Relaxed structures: BaNCSCl

In BaNCSCl, a fraction x of the Ba atoms was replaced by Pb. Every composition used one cell of 10 atoms with 2 of these sites, and the atoms and the lattice relaxed.

BaNCSCl (P21/m), relaxed in rev-vdW-DF2 (Quantum ESPRESSO):
{"group": "P2_1/m", "cell": {"a": 5.885, "b": 4.617, "c": 8.603, "beta": 99.44}, "sites": [["Ba", "2e", 0.2093, 0.25, 0.3004], ["C", "2e", 0.3956, 0.25, 0.8487], ["Cl", "2e", 0.2536, 0.75, 0.5533], ["N", "2e", 0.4174, 0.75, 0.1862], ["S", "2e", 0.1377, 0.25, 0.8971]]}
